Relaxed structures: Zr5Ru

One point defect at a time was put into Zr5Ru: Zr vacancy (site 1 of 3); Zr vacancy (site 2 of 3); Ru vacancy. The perfect cell has 24 atoms. Its lattice was held, and the atoms relaxed.

A neutral Zr vacancy (site 1 of 3) in Zr5Ru (P4/mmm), 24-atom cell, relaxed in r2SCAN:
{"group": "I4/mmm", "cell": {"a": 6.531, "c": 23.895}, "sites": [["Ru", "8f", 0.25, 0.25, 0.25], ["Zr", "2b", 0, 0, 0.5], ["Zr", "4c", 0, 0.5, 0], ["Zr", "4e", 0, 0, 0.1848], ["Zr", "4e", 0, 0, 0.3203], ["Zr", "8g", 0, 0.5, 0.181], ["Zr", "16m", 0.2482, 0.2482, 0.0914]]}

A neutral Zr vacancy (site 1 of 3) in Zr5Ru (P4/mmm), 24-atom cell, relaxed in PBEsol:
{"group": "I4/mmm", "cell": {"a": 6.464, "c": 23.431}, "sites": [["Ru", "8f", 0.25, 0.25, 0.25], ["Zr", "2b", 0, 0, 0.5], ["Zr", "4c", 0, 0.5, 0], ["Zr", "4e", 0, 0, 0.1838], ["Zr", "4e", 0, 0, 0.3213], ["Zr", "8g", 0, 0.5, 0.1802], ["Zr", "16m", 0.2453, 0.2453, 0.0899]]}

A neutral Zr vacancy (site 1 of 3) in Zr5Ru (P4/mmm), 24-atom cell, relaxed in r2SCAN+SOC:
{"group": "I4/mmm", "cell": {"a": 6.533, "c": 23.895}, "sites": [["Ru", "8f", 0.25, 0.25, 0.25], ["Zr", "2b", 0, 0, 0.5], ["Zr", "4c", 0, 0.5, 0], ["Zr", "4e", 0, 0, 0.1848], ["Zr", "4e", 0, 0, 0.3203], ["Zr", "8g", 0, 0.5, 0.181], ["Zr", "16m", 0.2483, 0.2483, 0.0913]]}

A neutral Zr vacancy (site 2 of 3) in Zr5Ru (P4/mmm), 24-atom cell, relaxed in r2SCAN:
{"group": "I4mm", "cell": {"a": 6.531, "c": 23.895}, "sites": [["Ru", "8c", 0.2426, 0.2426, 0.7509], ["Zr", "2a", 0, 0, 0.3065], ["Zr", "2a", 0, 0, 0.5041], ["Zr", "2a", 0, 0, 0.6809], ["Zr", "2a", 0, 0, 0.8188], ["Zr", "2a", 0, 0, 0.9968], ["Zr", "4b", 0, 0.5, 0.0008], ["Zr", "4b", 0, 0.5, 0.1874], ["Zr", "4b", 0, 0.5, 0.318], ["Zr", "8c", 0.2455, 0.2455, 0.4068], ["Zr", "8c", 0.246, 0.246, 0.5921]]}

A neutral Zr vacancy (site 2 of 3) in Zr5Ru (P4/mmm), 24-atom cell, relaxed in PBEsol:
{"group": "I4mm", "cell": {"a": 6.464, "c": 23.431}, "sites": [["Ru", "8c", 0.2425, 0.2425, 0.7505], ["Zr", "2a", 0, 0, 0.3074], ["Zr", "2a", 0, 0, 0.5055], ["Zr", "2a", 0, 0, 0.6787], ["Zr", "2a", 0, 0, 0.8194], ["Zr", "2a", 0, 0, 0.9966], ["Zr", "4b", 0, 0.5, 0.0003], ["Zr", "4b", 0, 0.5, 0.1856], ["Zr", "4b", 0, 0.5, 0.3182], ["Zr", "8c", 0.2449, 0.2449, 0.4074], ["Zr", "8c", 0.2482, 0.2482, 0.0927]]}

A neutral Zr vacancy (site 2 of 3) in Zr5Ru (P4/mmm), 24-atom cell, relaxed in r2SCAN+SOC:
{"group": "I4mm", "cell": {"a": 6.533, "c": 23.895}, "sites": [["Ru", "8c", 0.2427, 0.2427, 0.7509], ["Zr", "2a", 0, 0, 0.3066], ["Zr", "2a", 0, 0, 0.5041], ["Zr", "2a", 0, 0, 0.6809], ["Zr", "2a", 0, 0, 0.8188], ["Zr", "2a", 0, 0, 0.9968], ["Zr", "4b", 0, 0.5, 0.0008], ["Zr", "4b", 0, 0.5, 0.1873], ["Zr", "4b", 0, 0.5, 0.318], ["Zr", "8c", 0.2455, 0.2455, 0.4068], ["Zr", "8c", 0.2461, 0.2461, 0.5921]]}

A neutral Ru vacancy in Zr5Ru (P4/mmm), 24-atom cell, relaxed in r2SCAN:
{"group": "I4/mmm", "cell": {"a": 6.531, "c": 23.895}, "sites": [["Ru", "2a", 0, 0, 0], ["Ru", "4c", 0, 0.5, 0], ["Zr", "4e", 0, 0, 0.1559], ["Zr", "4e", 0, 0, 0.3408], ["Zr", "8f", 0.25, 0.25, 0.25], ["Zr", "8g", 0, 0.5, 0.1564], ["Zr", "16m", 0.2487, 0.2487, 0.4333]]}

A neutral Ru vacancy in Zr5Ru (P4/mmm), 24-atom cell, relaxed in PBEsol:
{"group": "I4/mmm", "cell": {"a": 6.464, "c": 23.431}, "sites": [["Ru", "2a", 0, 0, 0], ["Ru", "4c", 0, 0.5, 0], ["Zr", "4e", 0, 0, 0.1566], ["Zr", "4e", 0, 0, 0.34], ["Zr", "8f", 0.25, 0.25, 0.25], ["Zr", "8g", 0, 0.5, 0.1571], ["Zr", "16m", 0.2481, 0.2481, 0.4326]]}

A neutral Ru vacancy in Zr5Ru (P4/mmm), 24-atom cell, relaxed in r2SCAN+SOC:
{"group": "I4/mmm", "cell": {"a": 6.533, "c": 23.895}, "sites": [["Ru", "2a", 0, 0, 0], ["Ru", "4c", 0, 0.5, 0], ["Zr", "4e", 0, 0, 0.1559], ["Zr", "4e", 0, 0, 0.3407], ["Zr", "8f", 0.25, 0.25, 0.25], ["Zr", "8g", 0, 0.5, 0.1564], ["Zr", "16m", 0.2487, 0.2487, 0.4333]]}
